Crystal record: In3GaN2As2 (P3m1)

This crystal was built from In3GaP2As2 (P3m1; itself made from InAs by substitution) by replacing P by N.

How was it computed?
PBEsol: plane-wave DFT (VASP), gave the structure
MACE-MPA-0: machine-learned potential, relaxed for itself

Computing times, on virtual CPUs of a shared server
Method | k-points | Work | Runs | Total CPU time
PBEsol (VASP) | 7×7×2 or 11×11×3 | 3 cells of 8 atoms, relaxed | 26 | 27 min
r2SCAN (VASP) | 7×7×2 or 11×11×3 | 3 cells of 8 atoms, fixed geometry | 14 | 54 min
MACE-MPA-0 | n/a | 3 cells of 8 atoms, relaxed, some with phonons and elastic constants | 133 | 1.3 min
This crystal was computed as one of a series. A total includes any relaxation, mostly from another method's geometry, and further runs for band edges, spin states, other properties or references, whose cells and meshes can differ.

The density of states is a broadened average over interpolated bands, and can be 20% or more from the value at the Fermi level itself.

Where are the atoms?
The crystal is trigonal (P3m1). Its primitive cell in extended XYZ format, in Å:
8
Lattice="1.9081 -3.3049 0 -3.8162 0 0 0 0 -12.6927" pbc="T T T"
N 0 -2.203 -6.87
N -1.908 -1.102 -4.161
Ga -1.908 -1.102 -0.032
As -1.908 -1.102 -10.283
As 0 -2.203 -0.936
In 0 -2.203 -9.028
In 0 -2.203 -3.608
In -1.908 -1.102 -6.321

What is known of its stability?
At 0 K, MACE-MPA-0 finds no imaginary vibration in a supercell of 32 atoms. In PBEsol it is unstable against its elements.

What does the calculation predict?
Method | Formation energy (eV/atom) | Volume per atom (Å³) | Bulk modulus (GPa) | Density of states at E_F (states/eV per atom)
PBEsol | 0.022 | 20.01 | n/a | 0.11
MACE-MPA-0 | 0.012 | 20.81 | 75 | n/a

It has no band gap in PBEsol.